Relaxed structures: SrIn2O4

In SrIn2O4, every Sr atom was replaced by Ca or Ba. Each began in the structure of SrIn2O4, and the atoms and the lattice relaxed within its symmetry.

SrIn2O4 (I4/mmm), relaxed in r2SCAN+D3(BJ) (VASP):
{"group": "I4/mmm", "cell": {"a": 3.248, "c": 18.19}, "sites": [["In", "4e", 0, 0, 0.1789], ["O", "4e", 0, 0, 0.0706], ["O", "4e", 0, 0, 0.2982], ["Sr", "2b", 0, 0, 0.5]]}

SrIn2O4 (I4/mmm), relaxed in rev-vdW-DF2 (VASP):
{"group": "I4/mmm", "cell": {"a": 3.28, "c": 18.227}, "sites": [["In", "4e", 0, 0, 0.1788], ["O", "4e", 0, 0, 0.0699], ["O", "4e", 0, 0, 0.2984], ["Sr", "2b", 0, 0, 0.5]]}

SrIn2O4 (I4/mmm), relaxed in PBEsol+D3(BJ) (SIESTA):
{"group": "I4/mmm", "cell": {"a": 3.243, "c": 18.087}, "sites": [["In", "4e", 0, 0, 0.1782], ["O", "4e", 0, 0, 0.0686], ["O", "4e", 0, 0, 0.2987], ["Sr", "2b", 0, 0, 0.5]]}

CaIn2O4 (I4/mmm), relaxed in rev-vdW-DF2 (VASP):
{"group": "I4/mmm", "cell": {"a": 3.19, "c": 18.204}, "sites": [["Ca", "2b", 0, 0, 0.5], ["In", "4e", 0, 0, 0.1762], ["O", "4e", 0, 0, 0.0665], ["O", "4e", 0, 0, 0.2986]]}

BaIn2O4 (I4/mmm), relaxed in rev-vdW-DF2 (VASP):
{"group": "I4/mmm", "cell": {"a": 3.381, "c": 18.364}, "sites": [["Ba", "2a", 0, 0, 0], ["In", "4e", 0, 0, 0.3183], ["O", "4e", 0, 0, 0.202], ["O", "4e", 0, 0, 0.4259]]}

BaIn2O4 (I4/mmm), relaxed in PBEsol+D3(BJ) (SIESTA):
{"group": "I4/mmm", "cell": {"a": 3.34, "c": 18.259}, "sites": [["Ba", "2a", 0, 0, 0], ["In", "4e", 0, 0, 0.3188], ["O", "4e", 0, 0, 0.2015], ["O", "4e", 0, 0, 0.4269]]}

BaIn2O4 (I4/mmm), held on the lattice of SrIn2O4, relaxed in r2SCAN+D3(BJ) (VASP):
{"group": "I4/mmm", "cell": {"a": 3.248, "c": 18.2}, "sites": [["Ba", "2a", 0, 0, 0], ["In", "4e", 0, 0, 0.3188], ["O", "4e", 0, 0, 0.2018], ["O", "4e", 0, 0, 0.4254]]}

BaIn2O4 (I4/mmm), held on the lattice of SrIn2O4, relaxed in rev-vdW-DF2 (VASP):
{"group": "I4/mmm", "cell": {"a": 3.28, "c": 18.227}, "sites": [["Ba", "2b", 0, 0, 0.5], ["In", "4e", 0, 0, 0.181], ["O", "4e", 0, 0, 0.0737], ["O", "4e", 0, 0, 0.2985]]}
